Nb6WSi (Pm-3)

This crystal was derived from V6WSi (Pm-3) by replacing V by Nb.

How was it computed?
We optimised the atoms and lattice with plane-wave r2SCAN, keeping the symmetry. For comparison we relaxed it with the hybrid HSE06, PBEsol and the machine-learned potential SevenNet-0.

Computing times, on virtual CPUs of a shared AMD EPYC server
Method | k-points | One run
r2SCAN | 8×8×8 | 40 s on 1 CPU
PBEsol | 8×8×8 | 26 s on 1 CPU
r2SCAN+rVV10 | 8×8×8 | 32 s on 1 CPU
HSE06 | 7×7×7 | 52 s on 6 CPUs
HSEsol | 7×7×7 | 32 s on 6 CPUs
SevenNet-0 | n/a | under 1 s on 1 CPU
PBEsol+DMFT (w2dynamics) | 10×10×10 | not given
One run is the wall time to compute the 8-atom cell from scratch, at fixed geometry with those k-points, plus any analysis of its bands, orbitals and charges, which differs between methods. DMFT's k-points and times are for primitive cells, which can have fewer atoms, and one run covers its bands and all the iterations of its loop.

HSE06 tends to make a metal's bands too wide and its moments too large, so a GGA is often nearer to measurement. The density of states is a broadened average over interpolated bands, and can be 20% or more from the value at the Fermi level itself.

Where are the atoms?
{"space_group": "Pm-3 (No. 200)", "abc_angstrom": [5.158, 5.158, 5.158], "angles": [90, 90, 90], "sites": [["Si", "1b", 0.5, 0.5, 0.5], ["Nb", "6f", 0, 0.5, 0.2472], ["W", "1a", 0, 0, 0]]}

What does the calculation predict?
Property | r2SCAN | HSE06 | PBEsol | SevenNet-0
Formation energy (eV/atom) | −0.214 | −0.240 | −0.220 | −0.193
Volume per atom (Å³) | 17.15 | 16.99 | 16.75 | 17.54
Bulk modulus (GPa) | 197 | 201 | 204 | 200
Density of states at E_F (states/eV per atom) | 0.67 | 0.47 | 0.69 | n/a
Shear modulus (GPa) | 80 | 84 | 83 | 56
Debye temperature from elasticity (K) | 379 | 387 | 384 | 320
Highest phonon at Γ (cm⁻¹) | n/a | 261 | 267 | 231

It has no band gap in r2SCAN, and the states at the Fermi level are mainly Nb d. It has none in HSE06 or HSEsol either. Dynamical mean-field theory (PBEsol+DMFT in w2dynamics; U = 3 eV and J = 0.48 eV on Nb d) describes the paramagnet at 600 K. Such results depend on U and J. The paramagnet is a Fermi liquid. It has a mass enhancement of 1.1 and no large unscreened d moment.

What is known of its stability?
At 0 K, PBEsol finds no imaginary vibration at the zone centre.